Monoclinic SnGeCO6 from first principles

SnGeCO6 was modelled from SnGeSiO6 (P2; itself made from SiO2 by substitution) by replacing Si by C.

Method
We optimised the atoms and lattice with plane-wave PBE in VASP, keeping the symmetry. We then ran the hybrid HSE06@PBE (GPAW) on the result. For comparison we relaxed it with the machine-learned potential PET-MAD-S 1.6.

Computing times, on virtual CPUs of a shared server
Method | k-points | One run
PBE (VASP) | 5×4×5 | not given
mBJ (VASP) | 5×4×5 | not given
HSE06@PBE (GPAW) | 3×2×3 | 99 s on 2 CPUs
PET-MAD-S 1.6 | n/a | under 1 s on 1 CPU
One run is the wall time to compute the 9-atom cell from scratch, at fixed geometry with those k-points, plus any analysis of its bands, orbitals and charges, which differs between methods.

A machine-learned potential finds that this structure, once disturbed, distorts and gains at least 69 meV per atom. The formation energy's elemental references include diamond-cubic C.

Structure
data_SnGeCO6
_symmetry_space_group_name_H-M 'P2'
_symmetry_Int_Tables_number 3
_cell_length_a 4.837
_cell_length_b 5.556
_cell_length_c 5.052
_cell_angle_alpha 90
_cell_angle_beta 113.66
_cell_angle_gamma 90
loop_
_atom_site_label
_atom_site_fract_x
_atom_site_fract_y
_atom_site_fract_z
O1 0.3217 0.4819 0.2628
O2 0.3182 0.2037 0.5981
O3 0.1382 0.8284 0.811
C1 0.5 0.3418 0.5
Ge1 0 0.005 0.5
Sn1 0.5 0.6251 0

Properties
Property | Method and value
Band gap (eV) | PBE gives 2.13, HSE06@PBE gives 3.88
Formation energy (eV/atom) | PBE gives −1.206
Volume per atom (Å³) | PBE gives 13.82, PET-MAD-S 1.6 gives 13.35
Harmonic-mean electron mass (m_e) | PBE gives 0.557

In PBE the gap is indirect; the valence edge is mainly O p; the conduction edge is mainly O p and Sn s. Local-orbital PBE in the program SIESTA disagrees on the harmonic-mean electron mass, giving 1.497 m_e.

Stability
At 0 K, PET-MAD-S 1.6 finds it unstable, with imaginary vibration at the zone centre (down to 133i cm⁻¹).